Crystal record: Cs2PtAuH6 (Fm-3m)

This crystal was modelled from Cs2PdAgF6 (Fm-3m; itself made from Rb2PdAgF6 by substitution) by replacing Ag by Au, then replacing Pd by Pt, then replacing F by H.

Method
The geometry is from PBE (VASP, 520 eV cutoff) under symmetry constraints. Values from the machine-learned potential SevenNet-l3i5 follow a separate relaxation.

Computing times, on virtual CPUs of a shared server
Method | k-points | One run
PBE (VASP) | 6×6×6 | 1.7 min on 1 CPU
SevenNet-l3i5 | n/a | under 1 s on 1 CPU
One run is the wall time to compute the 10-atom cell from scratch, at fixed geometry with those k-points, plus any analysis of its bands, orbitals and charges, which differs between methods.

A machine-learned potential finds that this structure, once disturbed, distorts and gains at least 43 meV per atom. The density of states is a broadened average over interpolated bands, and can be 20% or more from the value at the Fermi level itself.

Structure
{"space_group": "Fm-3m (No. 225)", "abc_angstrom": [8.793, 8.793, 8.793], "angles": [90, 90, 90], "sites": [["H", "24e", 0, 0, 0.1908], ["Pt", "4a", 0, 0, 0], ["Au", "4b", 0, 0, 0.5], ["Cs", "8c", 0.25, 0.25, 0.25]]}

Properties
Formation energy (eV/atom): PBE gives −0.170, SevenNet-l3i5 gives −0.252
Volume per atom (Å³): PBE gives 17.00, SevenNet-l3i5 gives 20.11
Bulk modulus (GPa): SevenNet-l3i5 gives 15
Density of states at E_F (states/eV per atom): PBE gives 0.17
Highest phonon at Γ (cm⁻¹): SevenNet-l3i5 gives 2197

It has no band gap in PBE.

Stability
At 0 K, local-orbital PW91 in the program SIESTA finds it unstable against strain.